Crystal record: Mg2Cd6S7Se (P3m1)

This crystal was built from Pb2Cd6S7Se (P3m1; itself made from CdS by substitution) by replacing Pb by Mg.

Method
Structure relaxed by r2SCAN in the program VASP. Also run on that structure: the hybrid HSE06 (VASP). Relaxed separately: PBEsol (VASP).

Computing times, on virtual CPUs of a shared AMD EPYC server
Method | k-points | One run
r2SCAN (VASP) | 7×7×1 | not given
PBEsol (VASP) | 7×7×1 | not given
GLLB-SC (GPAW) | 7×7×1 | 2.4 min on 2 CPUs
TASK (GPAW) | 7×7×1 | 8 min on 4 CPUs
HSE06 (VASP) | 4×4×1 | not given
One run is the wall time to compute the 16-atom cell from scratch, at fixed geometry with those k-points, plus any analysis of its bands, orbitals and charges, which differs between methods.

The formation energy's elemental references include the S8 molecule. Optical values are for the mean permittivity over polarisations, from direct transitions, broadened by 0.1 eV or more, and lack excitons, local fields and phonons. They have a k-mesh of their own (10×10×2), which can leave them a few per cent off. For HSE06 they come from the transitions of r2SCAN, all moved by the difference between the direct gaps, which can jump by a few tenths of an eV where that gap changes its k-point or its bands. The onset of absorption is not the band gap. In tests on known crystals, it was typically 23% too low in PBEsol and 8% too low in r2SCAN, but 9% too high with the hybrid HSE06. In tests on transparent crystals, the index at 589 nm was typically 11% too high in PBEsol and 6% too high in r2SCAN, and 3 or 4% off with the hybrid HSE06.

Properties
Property | Method and value
Band gap (eV) | r2SCAN gives 1.49, HSE06 gives 2.01, PBEsol gives 0.97
Formation energy (eV/atom) | r2SCAN gives −0.995, PBEsol gives −0.802
Volume per atom (Å³) | r2SCAN gives 25.18, PBEsol gives 24.66
Onset of strong absorption (10 per μm), in eV | r2SCAN gives 3.41, HSE06 gives 3.76, PBEsol gives 2.95
Reflectance at 589 nm (%) | r2SCAN gives 18.3, HSE06 gives 16.6, PBEsol gives 20.6

In r2SCAN the gap is direct; the valence edge is mainly Se p; the conduction edge is mainly Cd s and S s. TASK in the program GPAW disagrees on the band gap, giving 2.55 eV.

Stability
At 0 K, the machine-learned potential SevenNet-0 finds no imaginary vibration in a supercell of 64 atoms.

Structure
The crystal is trigonal (P3m1). Its primitive cell in POSCAR format:
Mg2Cd6S7Se
1.0
4.1509 0 0
-2.0754 3.5948 0
0 0 26.9956
S Se Cd Mg
7 1 6 2
Direct
0 0 0.2233
0.6667 0.3333 0.0974
0 0 0.4656
0.6667 0.3333 0.3496
0 0 0.7177
0.6667 0.3333 0.5917
0.6667 0.3333 0.844
0 0 0.9646
0 0 0.1287
0.6667 0.3333 0.0031
0.6667 0.3333 0.2549
0 0 0.623
0.6667 0.3333 0.4971
0.6667 0.3333 0.7493
0 0 0.3749
0 0 0.8692